Monoclinic CoV2O3F6 from first principles

The starting structure is that of VOF2 (C2), with the V on one of its sites replaced by Co.

VASP relaxed the atoms and the lattice in PBE+U, with PBE PAW potentials (O, F, V_pv, Co), a 520 eV cutoff, Gaussian smearing of 0.05 eV, U = 3.25 eV on V d, U = 3.32 eV on Co d and 4×4×4 k-points along the computed cell's own vectors. r2SCAN was run once at that geometry, with no U, from the same starting spins. The spins are collinear and spin–orbit coupling is left out, so no moment has an orbital part. An atom's moment is the part within a sphere round it, so the atoms' moments needn't add up to the cell's. In a test, such moments on V to Ni lay typically 0.2 to 0.4 μB from measured ordered moments. In a test, a search of spin orders like the one below ended with antiparallel spins for three in four known antiferromagnets, and with parallel ones for seven in eight ferromagnets.

Computing times, on virtual CPUs of a shared server
Method | k-points | Work | Runs | Total CPU time
PBE+U (VASP) | 4×4×4 | 1 cell of 24 atoms, relaxed | 19 | 50 h
r2SCAN (VASP) | 4×4×4 | 1 cell of 24 atoms, fixed geometry | 1 | 16 h
A total includes any relaxation, mostly from another method's geometry, and further runs for band edges, spin states, other properties or references, whose cells and meshes can differ.

The PBE+U formation energy is against the pure elements, each relaxed by the same method but with no U on V or Co. It includes the fitted corrections of Wang et al. (2021) that the Materials Project uses: −0.687 eV for each O, −0.462 eV for each F, −1.700 eV for each V and −1.638 eV for each Co. In a test on known compounds, such values lay typically 0.05 eV per atom from measured enthalpies, and over 0.18 in one case of ten. It doesn't show whether the crystal is stable against other compounds.

The crystal is monoclinic (C2). Its 24-atom cell in POSCAR format:
CoV2O3F6
1.0
0 5.2862 0
-1.0952 0 5.2753
11.6504 -2.6431 -0.0318
O F V Co
6 12 4 2
Direct
0.2489 0.807 0.1843
0.0646 0.193 0.8157
0.9174 0.4822 0.5205
0.6168 0.6277 0.8564
0.7605 0.3723 0.1436
0.3969 0.5178 0.4795
0.0167 0 0
0.3156 0.3289 0.1939
0.3358 0.5 0
0.658 0.6831 0.3297
0.6991 0.844 0.1342
0.5649 0.156 0.8658
0.1217 0.6711 0.8061
0.9509 0.9745 0.519
0.0209 0.1531 0.3312
0.3283 0.3169 0.6703
0.4319 0.0255 0.481
0.6896 0.8469 0.6688
0.645 0.7331 0.5035
0.4836 0.6118 0.1691
0.3146 0.3882 0.8309
0.1414 0.2669 0.4965
0.8107 0.8687 0.8428
0.9679 0.1313 0.1572

Spin moments in μB, in the same order of atoms:
PBE+U: 0.03 0.03 −0.15 0.50 0.50 −0.15 0.14 0.04 0.01 0.01 0.04 0.04 0.04 0.00 0.05 0.01 0.00 0.05 1.12 0.08 0.08 1.12 3.04 3.04
r2SCAN: 0.05 0.05 −0.19 0.58 0.58 −0.19 0.15 0.05 0.01 0.01 0.04 0.04 0.05 0.00 0.06 0.01 0.00 0.06 1.12 0.04 0.04 1.12 2.98 2.98

Net spin moment of the 24-atom cell: PBE+U gives 10.00 μB, r2SCAN gives 10.00 μB
Formation energy: PBE+U gives −2.467 eV/atom
Volume: PBE+U gives 13.53 Å³ per atom

In PBE+U the state given has parallel spins, and a gap at the computed k-points. Its spins started with sizes of 3 μB on V and 0.6 μB on Co. The crystal was first relaxed from a start with parallel spins, and two other patterns of signs were then tried at that geometry. The first state is the one given. The nearest other had antiparallel spins that don't cancel, with a net moment of 6.00 μB for this cell, and lay within 1 meV per atom of Co or V of it, above or below. So small a difference leaves the true order open. The relaxation kept the symmetry of the atoms and their starting spins. Any distortions of under 0.02 Å were then averaged out.